Relaxed structures: VTaC2

In VTaC2, one Ta atom in 8 was replaced by Ti, Zr or W. All runs used one cell of 32 atoms, in which the atoms and the lattice relaxed.

VTaC2 (P4/mmm), relaxed in r2SCAN:
{"group": "P4/mmm", "cell": {"a": 3.067, "c": 4.326}, "sites": [["C", "1b", 0, 0, 0.5], ["C", "1c", 0.5, 0.5, 0], ["Ta", "1a", 0, 0, 0], ["V", "1d", 0.5, 0.5, 0.5]]}

VTaC2 (P4/mmm), relaxed in r2SCAN+D3(BJ)-ATM:
{"group": "P4/mmm", "cell": {"a": 3.061, "c": 4.316}, "sites": [["C", "1b", 0, 0, 0.5], ["C", "1c", 0.5, 0.5, 0], ["Ta", "1a", 0, 0, 0], ["V", "1d", 0.5, 0.5, 0.5]]}

Ti substituting for Ta in VTaC2 (P4/mmm), 1 in 8, relaxed in r2SCAN:
{"group": "I4/mmm", "cell": {"a": 8.654, "c": 8.63}, "sites": [["C", "4d", 0, 0.5, 0.25], ["C", "4e", 0, 0, 0.2472], ["C", "8f", 0.25, 0.25, 0.25], ["C", "8i", 0, 0.2476, 0], ["C", "8j", 0, 0.2498, 0.5], ["Ta", "2b", 0, 0, 0.5], ["Ta", "4c", 0, 0.5, 0], ["Ta", "8h", 0.2496, 0.2496, 0], ["Ti", "2a", 0, 0, 0], ["V", "16n", 0, 0.2439, 0.2445]]}

Ti substituting for Ta in VTaC2 (P4/mmm), 1 in 8, relaxed in PBE:
{"group": "I4/mmm", "cell": {"a": 8.679, "c": 8.651}, "sites": [["C", "4d", 0, 0.5, 0.25], ["C", "4e", 0, 0, 0.2471], ["C", "8f", 0.25, 0.25, 0.25], ["C", "8i", 0, 0.2474, 0], ["C", "8j", 0, 0.2499, 0.5], ["Ta", "2b", 0, 0, 0.5], ["Ta", "4c", 0, 0.5, 0], ["Ta", "8h", 0.2494, 0.2494, 0], ["Ti", "2a", 0, 0, 0], ["V", "16n", 0, 0.2434, 0.2455]]}

Ti substituting for Ta in VTaC2 (P4/mmm), 1 in 8, relaxed in r2SCAN+D3(BJ)-ATM:
{"group": "I4/mmm", "cell": {"a": 8.637, "c": 8.609}, "sites": [["C", "4d", 0, 0.5, 0.25], ["C", "4e", 0, 0, 0.2472], ["C", "8f", 0.25, 0.25, 0.25], ["C", "8i", 0, 0.2476, 0], ["C", "8j", 0, 0.2499, 0.5], ["Ta", "2b", 0, 0, 0.5], ["Ta", "4c", 0, 0.5, 0], ["Ta", "8h", 0.2496, 0.2496, 0], ["Ti", "2a", 0, 0, 0], ["V", "16n", 0, 0.2436, 0.2446]]}

Zr substituting for Ta in VTaC2 (P4/mmm), 1 in 8, relaxed in r2SCAN:
{"group": "I4/mmm", "cell": {"a": 8.711, "c": 8.676}, "sites": [["C", "4d", 0, 0.5, 0.25], ["C", "4e", 0, 0, 0.2548], ["C", "8f", 0.25, 0.25, 0.25], ["C", "8i", 0, 0.2542, 0], ["C", "8j", 0, 0.2503, 0.5], ["Ta", "2b", 0, 0, 0.5], ["Ta", "4c", 0, 0.5, 0], ["Ta", "8h", 0.2491, 0.2491, 0.5], ["V", "16n", 0, 0.2558, 0.2504], ["Zr", "2a", 0, 0, 0]]}

Zr substituting for Ta in VTaC2 (P4/mmm), 1 in 8, relaxed in r2SCAN+D3(BJ)-ATM:
{"group": "I4/mmm", "cell": {"a": 8.694, "c": 8.656}, "sites": [["C", "4d", 0, 0.5, 0.25], ["C", "4e", 0, 0, 0.2547], ["C", "8f", 0.25, 0.25, 0.25], ["C", "8i", 0, 0.2541, 0], ["C", "8j", 0, 0.2503, 0.5], ["Ta", "2b", 0, 0, 0.5], ["Ta", "4c", 0, 0.5, 0], ["Ta", "8h", 0.2491, 0.2491, 0.5], ["V", "16n", 0, 0.2557, 0.2501], ["Zr", "2a", 0, 0, 0]]}

W substituting for Ta in VTaC2 (P4/mmm), 1 in 8, relaxed in r2SCAN:
{"group": "I4/mmm", "cell": {"a": 8.66, "c": 8.632}, "sites": [["C", "4d", 0, 0.5, 0.25], ["C", "4e", 0, 0, 0.248], ["C", "8f", 0.25, 0.25, 0.25], ["C", "8i", 0, 0.2489, 0], ["C", "8j", 0, 0.2497, 0.5], ["Ta", "2b", 0, 0, 0.5], ["Ta", "4c", 0, 0.5, 0], ["Ta", "8h", 0.2495, 0.2495, 0], ["V", "16n", 0, 0.2499, 0.2496], ["W", "2a", 0, 0, 0]]}

W substituting for Ta in VTaC2 (P4/mmm), 1 in 8, relaxed in PBE:
{"group": "I4/mmm", "cell": {"a": 8.685, "c": 8.655}, "sites": [["C", "4d", 0, 0.5, 0.25], ["C", "4e", 0, 0, 0.248], ["C", "8f", 0.25, 0.25, 0.25], ["C", "8i", 0, 0.2489, 0], ["C", "8j", 0, 0.2498, 0.5], ["Ta", "2b", 0, 0, 0.5], ["Ta", "4c", 0, 0.5, 0], ["Ta", "8h", 0.2496, 0.2496, 0], ["V", "16n", 0, 0.2497, 0.2497], ["W", "2a", 0, 0, 0]]}

W substituting for Ta in VTaC2 (P4/mmm), 1 in 8, relaxed in r2SCAN+D3(BJ)-ATM:
{"group": "I4/mmm", "cell": {"a": 8.642, "c": 8.614}, "sites": [["C", "4d", 0, 0.5, 0.25], ["C", "4e", 0, 0, 0.2481], ["C", "8f", 0.25, 0.25, 0.25], ["C", "8i", 0, 0.2489, 0], ["C", "8j", 0, 0.2497, 0.5], ["Ta", "2b", 0, 0, 0.5], ["Ta", "4c", 0, 0.5, 0], ["Ta", "8h", 0.2495, 0.2495, 0], ["V", "16n", 0, 0.2494, 0.2496], ["W", "2a", 0, 0, 0]]}
